Relaxed structures: W2AuAl5

Hydrostatic pressure was applied to W2AuAl5. The atoms and the lattice relaxed at each pressure.

W2AuAl5 (P4/mmm), at 5 GPa, relaxed in PBE (VASP):
{"group": "P4/mmm", "cell": {"a": 3.855, "c": 8.188}, "sites": [["Al", "1c", 0.5, 0.5, 0], ["Al", "4i", 0, 0.5, 0.2543], ["Au", "1b", 0, 0, 0.5], ["W", "1a", 0, 0, 0], ["W", "1d", 0.5, 0.5, 0.5]]}

W2AuAl5 (P4/mmm), at 10 GPa, relaxed in PBE (VASP):
{"group": "P4/mmm", "cell": {"a": 3.823, "c": 8.105}, "sites": [["Al", "1c", 0.5, 0.5, 0], ["Al", "4i", 0, 0.5, 0.2538], ["Au", "1b", 0, 0, 0.5], ["W", "1a", 0, 0, 0], ["W", "1d", 0.5, 0.5, 0.5]]}

W2AuAl5 (P4/mmm), at 15 GPa, relaxed in PBE (VASP):
{"group": "P4/mmm", "cell": {"a": 3.794, "c": 8.031}, "sites": [["Al", "1c", 0.5, 0.5, 0], ["Al", "4i", 0, 0.5, 0.2534], ["Au", "1b", 0, 0, 0.5], ["W", "1a", 0, 0, 0], ["W", "1d", 0.5, 0.5, 0.5]]}
